Pb4ZnS5 (I-4m2)

Pb4ZnS5 was derived from Cd4ZnTe5 (I-4m2; itself made from CdTe by substitution) by replacing Te by S, then replacing Cd by Pb.

Our DFT code relaxed the cell in r2SCAN, with our DFT code's soft PAW datasets, plane waves to 500 eV, Gaussian smearing of 0.02 eV. That geometry also served for the hybrid HSE06 (VASP).

Computing times, on virtual CPUs of a shared Intel Xeon server
Method | k-points | One run
r2SCAN (our DFT code) | 6×6×6 | 1.7 min on 1 CPU
TASK (VASP) | 6×6×6 | not given
r2SCAN+rVV10 (our DFT code) | 6×6×6 | 90 s on 1 CPU
PBE0 (VASP) | 3×3×3 | not given
HSE06 (VASP) | 3×3×3 | not given
One run is the wall time to compute the 10-atom cell from scratch, at fixed geometry with those k-points, plus any analysis of its bands, orbitals and charges, which differs between methods.

A machine-learned potential finds that this structure, once disturbed, distorts and gains at least 114 meV per atom. Spin-orbit coupling is left out of the properties listed below, though the crystal holds Pb. The formation energy's elemental references include the S8 molecule.

Method | Band gap (eV) | Formation energy (eV/atom) | Volume per atom (Å³) | Harmonic-mean electron mass (m_e)
r2SCAN | 0.66 | −0.497 | 31.51 | 0.580
HSE06 | 0.99 | n/a | n/a | n/a

In r2SCAN the gap is indirect; the valence edge is mainly S p and Pb s; the conduction edge is mainly Pb p. PBE0 typically makes a semiconductor's gap 0.5 eV too wide. The hybrid PBE0 in the program VASP disagrees on the band gap, giving 1.64 eV. TASK in the program VASP disagrees on the band gap, giving 1.58 eV.

At 0 K, r2SCAN finds it unstable, with imaginary vibration at the zone centre (down to 64i cm⁻¹).

The crystal is tetragonal (I-4m2). Its primitive cell in JSON:
{"lattice_angstrom": [[0.0, -4.2941, 0.0], [-4.2941, 0.0, 0.0], [2.1471, -2.1471, -17.0891]], "species": ["Zn", "Pb", "Pb", "Pb", "Pb", "S", "S", "S", "S", "S"], "fractional": [[0.0, 0.0, 0.0], [0.8044, 0.1956, 0.3913], [0.1956, 0.8044, 0.6087], [0.587, 0.413, 0.8259], [0.413, 0.587, 0.1741], [0.1414, 0.3586, 0.7173], [0.5325, 0.9675, 0.9349], [0.9675, 0.5325, 0.0651], [0.3586, 0.1414, 0.2827], [0.75, 0.75, 0.5]]}